Relaxed structures: LaPt4Zn6

In LaPt4Zn6, one Zn atom in 18 (11-fold site) was replaced by Mg, Ag or Au. All runs used one cell of 33 atoms, in which the atoms and the lattice relaxed.

Mg substituting for Zn (11-fold site) in LaPt4Zn6 (P-6m2), 1 in 18, relaxed in r2SCAN:
33
Lattice="3.629 -6.3193 -4.064 -7.2872 -0.0169 -4.064 3.657 6.3341 -4.0618" pbc="T T T"
Mg -1.475 -3.373 -8.127
Zn 1.442 -3.356 -8.123
La 0.005 0.03 -8.133
Zn -3.612 0.469 -8.137
Zn 3.672 0.453 -8.111
Zn -2.188 2.91 -8.142
Pt 0.015 4.194 -8.124
Pt -1.461 -5.085 -6.066
Pt 1.427 -5.056 -6.112
Zn -3.645 -3.746 -6.122
Zn 3.624 -3.737 -6.08
Pt 0.011 -2.519 -6.068
Zn -5.081 -1.312 -6.053
Zn -2.24 -1.288 -6.11
Zn 2.224 -1.264 -6.138
Zn 5.05 -1.291 -6.069
Pt -5.101 1.232 -6.123
Pt -2.196 1.274 -6.078
Pt 2.197 1.275 -6.097
Pt 5.122 1.265 -6.094
Zn 0.006 2.576 -6.081
Pt -3.615 3.79 -6.125
Pt 3.651 3.792 -6.091
Zn -1.387 5.023 -6.094
Zn 1.428 5.04 -6.108
Zn -1.428 -3.398 -4.062
Zn 1.416 -3.427 -4.053
Pt 3.55 -2.05 -4.063
La -0.006 0.002 -4.063
Zn -3.66 0.411 -4.067
Zn 2.228 2.934 -4.064
Pt 0.032 4.223 -4.065
La 3.633 6.313 -4.055

Mg substituting for Zn (11-fold site) in LaPt4Zn6 (P-6m2), 1 in 18, relaxed in PBEsol:
33
Lattice="3.5983 -6.2736 -4.047 -7.2323 -0.0206 -4.047 3.633 6.2926 -4.0453" pbc="T T T"
Mg -1.47 -3.348 -8.093
Zn 1.428 -3.33 -8.089
La 0.007 0.035 -8.101
Zn -3.579 0.468 -8.101
Zn 3.646 0.451 -8.079
Zn -2.167 2.887 -8.106
Zn 2.217 2.914 -8.088
Pt 0.02 4.164 -8.09
Pt 1.409 -5.02 -6.09
Zn -3.621 -3.722 -6.098
Zn 3.591 -3.711 -6.055
Zn -2.224 -1.276 -6.085
Zn 2.201 -1.255 -6.119
Pt -5.057 1.226 -6.1
Pt 2.19 1.268 -6.071
Pt 5.082 1.26 -6.069
Zn 0.01 2.555 -6.055
Pt -3.586 3.758 -6.101
Pt 3.629 3.761 -6.067
Zn -1.376 4.989 -6.069
Zn 1.425 5.006 -6.084
Pt -1.45 -5.048 -6.039
Pt 0.008 -2.508 -6.04
Zn -5.046 -1.3 -6.021
Zn 5.01 -1.278 -6.042
Pt -2.181 1.268 -6.05
Zn -3.635 0.407 -4.051
Zn 1.403 -3.41 -4.039
Pt 3.511 -2.028 -4.046
La -0.002 0.001 -4.046
Zn 2.217 2.914 -4.05
Pt 0.036 4.192 -4.048
La 3.606 6.268 -4.038

Ag substituting for Zn (11-fold site) in LaPt4Zn6 (P-6m2), 1 in 18, relaxed in r2SCAN:
33
Lattice="3.6389 -6.2966 -4.0934 -7.2724 0.0031 -4.0934 3.6344 6.2949 -4.0948" pbc="T T T"
Ag -1.424 -3.373 -8.187
Zn 1.375 -3.365 -8.186
La 0.019 0.002 -8.205
Zn 3.667 0.421 -8.157
Zn -2.169 2.912 -8.219
Zn 2.197 2.934 -8.165
La -3.629 6.282 -8.171
Zn -3.604 -3.702 -6.158
Zn -2.223 -1.289 -6.175
Zn 2.226 -1.268 -6.164
Pt -5.094 1.229 -6.238
Pt -2.189 1.264 -6.151
Pt 2.186 1.272 -6.154
Zn -0.007 2.575 -6.157
Pt -3.6 3.79 -6.246
Pt 1.451 -5.032 -6.13
Zn 3.644 -3.726 -6.107
Zn -5.061 -1.29 -6.117
Zn 5.043 -1.323 -6.123
Pt 5.122 1.24 -6.141
Pt 3.626 3.767 -6.128
Zn -1.381 4.994 -6.141
Zn 1.401 5.014 -6.125
Pt -1.443 -5.073 -6.035
Pt 0.028 -2.498 -6.043
Zn 1.414 -3.408 -4.061
Pt -3.62 -2.063 -4.102
Pt 3.531 -2.038 -4.094
La 0.003 -0.001 -4.094
Zn -3.671 0.496 -4.096
Zn 3.659 0.481 -4.127
Zn 2.192 2.926 -4.118
Pt -0.023 4.167 -4.085

Ag substituting for Zn (11-fold site) in LaPt4Zn6 (P-6m2), 1 in 18, relaxed in PBEsol:
33
Lattice="3.6155 -6.2491 -4.0744 -7.2196 0.0066 -4.0744 3.6058 6.2455 -4.0774" pbc="T T T"
La 0.019 0 -8.172
Zn -3.581 0.491 -8.179
Zn -2.147 2.892 -8.178
Ag -1.427 -3.337 -8.15
Zn 1.355 -3.334 -8.147
Zn 3.644 0.411 -8.124
Zn 2.182 2.908 -8.123
La -3.603 6.238 -8.131
Zn -2.204 -1.274 -6.154
Pt -5.049 1.237 -6.207
Pt -3.579 3.753 -6.214
Pt 1.438 -4.995 -6.107
Zn -3.576 -3.669 -6.13
Zn 3.618 -3.702 -6.072
Zn -5.024 -1.267 -6.082
Zn 2.201 -1.263 -6.143
Zn 5.006 -1.316 -6.095
Pt 5.082 1.231 -6.114
Pt -2.174 1.26 -6.119
Pt 2.182 1.258 -6.127
Zn 0.001 2.551 -6.137
Pt 3.608 3.729 -6.101
Zn -1.374 4.958 -6.114
Zn 1.398 4.971 -6.092
Pt -1.423 -5.024 -6.011
Pt 0.021 -2.493 -6.018
Pt -3.585 -2.038 -4.083
Pt 3.497 -2.018 -4.075
La 0.003 0 -4.075
Zn -3.653 0.503 -4.079
Zn 2.18 2.904 -4.105
Pt -0.026 4.126 -4.068
Zn 1.401 -3.391 -4.046

Au substituting for Zn (11-fold site) in LaPt4Zn6 (P-6m2), 1 in 18, relaxed in r2SCAN:
33
Lattice="3.6448 -6.2878 -4.1055 -7.2678 0.0126 -4.1055 3.6243 6.2775 -4.1078" pbc="T T T"
Au -1.396 -3.377 -8.212
Zn 1.368 -3.378 -8.21
La 0.015 -0.014 -8.228
Zn 3.655 0.414 -8.183
Zn -2.173 2.92 -8.243
Zn 2.186 2.929 -8.181
La -3.623 6.286 -8.198
Pt -5.091 1.239 -6.269
Pt -3.606 3.791 -6.278
Zn -3.605 -3.689 -6.158
Zn -5.046 -1.278 -6.152
Zn -2.22 -1.284 -6.184
Zn 2.23 -1.278 -6.166
Zn 5.038 -1.32 -6.16
Pt 5.104 1.239 -6.16
Pt -2.179 1.259 -6.185
Pt 2.181 1.265 -6.175
Zn -0.007 2.575 -6.186
Zn -1.386 4.986 -6.16
Pt 1.466 -5.029 -6.133
Zn 3.648 -3.721 -6.134
Pt 3.62 3.758 -6.145
Zn 1.391 4.998 -6.135
Pt -1.44 -5.058 -6.04
Pt 0.027 -2.497 -6.049
Zn 1.414 -3.388 -4.072
Pt 3.555 -2.052 -4.106
Pt -3.613 -2.036 -4.116
La 0.008 -0.004 -4.106
Zn -3.658 0.518 -4.108
Zn 3.642 0.471 -4.141
Zn 2.182 2.922 -4.14
Pt -0.042 4.149 -4.096

Au substituting for Zn (11-fold site) in LaPt4Zn6 (P-6m2), 1 in 18, relaxed in PBEsol:
33
Lattice="3.6214 -6.2434 -4.083 -7.2176 0.0145 -4.083 3.5988 6.2332 -4.0875" pbc="T T T"
La 0.024 0.003 -12.234
Au -1.405 -3.339 -8.168
Zn 1.353 -3.346 -8.165
La 0.013 -0.015 -8.189
Zn -2.151 2.9 -8.197
Zn 3.635 0.406 -8.143
Zn 2.175 2.904 -8.135
Zn -2.202 -1.27 -6.159
Pt -5.048 1.244 -6.231
Zn -0.001 2.551 -6.158
Pt -3.583 3.756 -6.238
Pt 1.45 -4.992 -6.106
Zn -3.576 -3.66 -6.128
Zn 3.622 -3.699 -6.093
Zn -5.013 -1.258 -6.106
Zn 2.206 -1.27 -6.146
Zn 5.004 -1.314 -6.124
Pt 5.071 1.23 -6.128
Pt -2.168 1.257 -6.146
Pt 2.176 1.253 -6.143
Pt 3.603 3.725 -6.113
Zn -1.378 4.953 -6.128
Zn 1.391 4.962 -6.098
Pt -1.421 -5.015 -6.014
Pt 0.022 -2.491 -6.022
Zn 1.4 -3.375 -4.052
Pt -3.579 -2.019 -4.092
Pt 3.515 -2.027 -4.085
La 0.01 -0.004 -4.085
Zn -3.642 0.519 -4.087
Zn 3.624 0.478 -4.117
Zn 2.173 2.901 -4.121
Pt -0.04 4.112 -4.077
